Relaxed structures: Al2TeS

In Al2TeS, every Al atom was replaced by Ga, Hg or Pb. Each began in the structure of Al2TeS, and the atoms and the lattice relaxed within its symmetry.

Al2TeS (Fmmm), unstable to distortion according to a learned potential, relaxed in LDA (CP2K):
{"group": "Fmmm", "cell": {"a": 6.217, "b": 10.845, "c": 11.111}, "sites": [["Al", "8f", 0.25, 0.25, 0.25], ["Al", "8g", 0.2258, 0, 0], ["S", "8h", 0, 0.1622, 0], ["Te", "8i", 0, 0, 0.3226]]}

Ga2TeS (Fmmm), unstable to distortion according to a learned potential, relaxed in LDA (CP2K):
{"group": "Fmmm", "cell": {"a": 6.346, "b": 10.734, "c": 10.962}, "sites": [["Ga", "8f", 0.25, 0.25, 0.25], ["Ga", "8g", 0.2293, 0, 0], ["S", "8h", 0, 0.1653, 0], ["Te", "8i", 0, 0, 0.3198]]}

Hg2TeS (Fmmm), unstable to distortion according to a learned potential, relaxed in LDA (CP2K):
{"group": "Fmmm", "cell": {"a": 7.287, "b": 8.8, "c": 12.216}, "sites": [["Hg", "8f", 0.25, 0.25, 0.25], ["Hg", "8g", 0.2353, 0, 0], ["S", "8h", 0, 0.2061, 0], ["Te", "8i", 0, 0, 0.3194]]}

Pb2TeS (Fmmm), unstable to distortion according to a learned potential, relaxed in LDA (CP2K):
{"group": "Fmmm", "cell": {"a": 7.57, "b": 10.288, "c": 11.004}, "sites": [["Pb", "8f", 0.25, 0.25, 0.25], ["Pb", "8g", 0.2196, 0, 0], ["S", "8i", 0, 0, 0.2143], ["Te", "8h", 0, 0.2146, 0.5]]}

Ga2TeS (Fmmm), held on the lattice of Al2TeS, relaxed in r2SCAN (VASP):
{"group": "Fmmm", "cell": {"a": 6.26, "b": 11.206, "c": 11.738}, "sites": [["Ga", "8f", 0.25, 0.25, 0.25], ["Ga", "8g", 0.231, 0, 0], ["S", "8h", 0, 0.1587, 0], ["Te", "8i", 0, 0, 0.328]]}

Ga2TeS (Fmmm), held on the lattice of Al2TeS, relaxed in PBEsol (VASP):
{"group": "Fmmm", "cell": {"a": 6.269, "b": 10.882, "c": 11.071}, "sites": [["Ga", "8f", 0.25, 0.25, 0.25], ["Ga", "8g", 0.2302, 0, 0], ["S", "8h", 0, 0.1649, 0], ["Te", "8i", 0, 0, 0.3187]]}

Ga2TeS (Fmmm), held on the lattice of Al2TeS, relaxed in LDA (CP2K):
{"group": "Fmmm", "cell": {"a": 6.217, "b": 10.845, "c": 11.111}, "sites": [["Ga", "8f", 0.25, 0.25, 0.25], ["Ga", "8g", 0.2305, 0, 0], ["S", "8h", 0, 0.1648, 0], ["Te", "8i", 0, 0, 0.3201]]}
